Crystal record: CuAsSe2 (Pna21)

The starting structure is a calculated one from the Alexandria database (agm003615402).

Structure relaxed by r2SCAN in our DFT code. Relaxed separately: the hybrid HSE06 (our DFT code) and PBEsol (our DFT code).

Computing times, on virtual CPUs of a shared AMD EPYC server
Method | k-points | One run
r2SCAN (our DFT code) | 4×4×4 | 1.7 min on 2 CPUs
r2SCAN (VASP) | 4×4×4 | not given
PBEsol (our DFT code) | 4×4×4 | 87 s on 1 CPU
r2SCAN+D3(BJ) (our DFT code) | 4×4×4 | 55 s on 2 CPUs
HSE06 (our DFT code) | 4×4×4 | 2 min on 8 CPUs
HISS (our DFT code) | 2×2×3 | 1.7 min on 2 CPUs
One run is the wall time to compute the 16-atom cell from scratch, at fixed geometry with those k-points, plus any analysis of its bands, orbitals and charges, which differs between methods.

The crystal is orthorhombic (Pna21). Its primitive cell in fractional coordinates:
a, b, c = 7.554, 8.05, 6.253 Å; α, β, γ = 90°, 90°, 90°
Cu 0.0472 0.87 0
Cu 0.9528 0.13 0.5
Cu 0.4528 0.37 0.5
Cu 0.5472 0.63 0
As 0.147 0.3881 0.9929
As 0.853 0.6119 0.4929
As 0.353 0.8881 0.4929
As 0.647 0.1119 0.9929
Se 0.0297 0.8518 0.6193
Se 0.9703 0.1482 0.1193
Se 0.4703 0.3518 0.1193
Se 0.5297 0.6482 0.6193
Se 0.1539 0.3363 0.6209
Se 0.8461 0.6637 0.1209
Se 0.3461 0.8363 0.1209
Se 0.6539 0.1637 0.6209

Property | Method and value
Band gap (eV) | r2SCAN gives 0.25, HSE06 gives 0.65, PBEsol gives 0.47
Formation energy (eV/atom) | r2SCAN gives −0.097, HSE06 gives −0.125, PBEsol gives −0.051
Volume per atom (Å³) | r2SCAN gives 23.77, HSE06 gives 24.32, PBEsol gives 21.98
Bulk modulus (GPa) | PBEsol gives 41
Harmonic-mean electron mass (m_e) | PBEsol gives 0.844

The r2SCAN gap is so narrow that the bands may be crossed or inverted.

A sample of this composition has been made, with a cell that fits R3m (Imamov et al., 1968).

At 0 K, PBEsol finds no imaginary vibration at the zone centre.